Crystal record: MnB2NbO6 (R-3)

MnB2NbO6 was derived from MnB2VO6 (R-3; itself made from VBO3 by substitution) by replacing V by Nb.

The geometry is from PBEsol (VASP, 520 eV cutoff) under symmetry constraints. Values from the machine-learned potential MACE-MPA-0 follow a separate relaxation.

Computing times, on virtual CPUs of a shared server
Method | k-points | One run
PBEsol (VASP) | 8×8×8 | 2.6 min on 4 CPUs
MACE-MPA-0 | n/a | under 1 s on 1 CPU
One run is the wall time to compute the 10-atom cell from scratch, at fixed geometry with those k-points, plus any analysis of its bands, orbitals and charges, which differs between methods.

The density of states is a broadened average over interpolated bands, and can be 20% or more from the value at the Fermi level itself. PBEsol often misses the gap of magnetic compounds like this one. The formation energy's elemental references include antiferromagnetic fcc Mn. Bulk MnB2NbO6 was computed with parallel spins. At its relaxed geometry under PBEsol, one antiparallel start ends about 60 meV per magnetic atom higher, and no other order was tried.

{"space_group": "R-3 (No. 148, hexagonal axes)", "abc_angstrom": [4.753, 4.753, 15.112], "angles": [90, 90, 120], "sites": [["B", "6c", 0, 0, 0.2479], ["O", "18f", 0.3822, 0.0357, 0.0856], ["Nb", "3b", 0, 0, 0.5], ["Mn", "3a", 0, 0, 0]]}

Property | Method and value
Formation energy (eV/atom) | PBEsol gives −2.255
Spin moment per atom (μB) | PBEsol gives 0.40
Volume per atom (Å³) | PBEsol gives 9.86, MACE-MPA-0 gives 10.52
Bulk modulus (GPa) | MACE-MPA-0 gives 131
Density of states at E_F (states/eV per atom) | PBEsol gives 0.36

It has no band gap in PBEsol, and the states at the Fermi level are mainly Nb d.

At 0 K, MACE-MPA-0 finds no imaginary vibration in a supercell of 80 atoms.